Relaxed structures: IrNiSi2

The outermost plane of Ir on both faces of a (010) film of IrNiSi2 was replaced by Co, Pd or Pt. The film has 16 atoms in its cell. They relaxed, at the in-plane lattice that an earlier step gave it.

A (010) film of IrNiSi2, about 12 Å thick (on the ordered crystal's own axes), with Co for the outermost Ir, relaxed in PBE:
16
Lattice="5.4178 0 0 0 3.3192 0 0 0 23.7694" pbc="T T F"
Co 5.215 1.66 6.696
Si 3.77 0 7.096
Si 1.686 1.66 7.909
Ni 0.059 0 8.639
Ni 2.734 0 9.192
Si 4.479 1.66 9.893
Si 1.004 0 10.773
Ir 2.723 1.66 11.515
Ir 0.014 1.66 12.255
Si 3.713 0 12.997
Si 1.771 1.66 13.876
Ni 0.025 0 14.577
Ni 2.768 0 15.131
Si 4.395 1.66 15.86
Si 1.061 0 16.673
Co 2.506 1.66 17.074

A (010) film of IrNiSi2, about 12 Å thick (on the ordered crystal's own axes), with Pd for the outermost Ir, relaxed in PBE:
16
Lattice="5.4178 0 0 0 3.3192 0 0 0 23.7694" pbc="T T F"
Pd 5.253 1.66 6.495
Si 3.634 0 7.091
Si 1.787 1.66 7.888
Ni 0.066 0 8.606
Ni 2.757 0 9.239
Si 4.459 1.66 9.895
Si 1.002 0 10.764
Ir 2.714 1.66 11.54
Ir 0.005 1.66 12.229
Si 3.71 0 13.005
Si 1.75 1.66 13.874
Ni 0.048 0 14.53
Ni 2.775 0 15.163
Si 4.496 1.66 15.881
Si 0.925 0 16.678
Pd 2.544 1.66 17.274

A (010) film of IrNiSi2, about 12 Å thick (on the ordered crystal's own axes), with Pt for the outermost Ir, relaxed in PBE:
16
Lattice="5.4178 0 0 0 3.3192 0 0 0 23.7694" pbc="T T F"
Pt 5.247 1.66 6.532
Si 3.653 0 7.04
Si 1.786 1.66 7.851
Ni 0.055 0 8.632
Ni 2.752 0 9.192
Si 4.455 1.66 9.902
Si 1.008 0 10.759
Ir 2.715 1.66 11.537
Ir 0.006 1.66 12.232
Si 3.717 0 13.011
Si 1.746 1.66 13.868
Ni 0.044 0 14.577
Ni 2.764 0 15.138
Si 4.495 1.66 15.919
Si 0.944 0 16.73
Pt 2.539 1.66 17.238
